Relaxed structures: Cu2Sb

In Cu2Sb, every Cu atom was replaced by Mn, Zn or Ag. Each began in the structure of Cu2Sb, and the atoms and the lattice relaxed within its symmetry.

Mn2Sb (P4/nmm), spin-polarized, not the ground state, relaxed in PBEsol (VASP):
{"group": "P4/nmm", "origin": 2, "cell": {"a": 3.866, "c": 6.24}, "sites": [["Mn", "2a", 0.25, 0.75, 0], ["Mn", "2c", 0.25, 0.25, 0.7195], ["Sb", "2c", 0.25, 0.25, 0.2908]]}

Zn2Sb (P4/nmm), unstable to distortion according to a learned potential, relaxed in PBEsol (VASP):
{"group": "P4/nmm", "origin": 2, "cell": {"a": 4.001, "c": 6.989}, "sites": [["Sb", "2c", 0.25, 0.25, 0.3555], ["Zn", "2a", 0.25, 0.75, 0], ["Zn", "2c", 0.25, 0.25, 0.7541]]}

Ag2Sb (P4/nmm), relaxed in PBEsol (VASP):
{"group": "P4/nmm", "origin": 2, "cell": {"a": 4.247, "c": 6.722}, "sites": [["Ag", "2a", 0.25, 0.75, 0], ["Ag", "2c", 0.25, 0.25, 0.7127], ["Sb", "2c", 0.25, 0.25, 0.3001]]}

Zn2Sb (P4/nmm), held on the lattice of Cu2Sb, relaxed in PBEsol (VASP):
{"group": "P4/nmm", "origin": 2, "cell": {"a": 3.959, "c": 6.049}, "sites": [["Sb", "2c", 0.25, 0.25, 0.3393], ["Zn", "2a", 0.25, 0.75, 0], ["Zn", "2c", 0.25, 0.25, 0.7543]]}
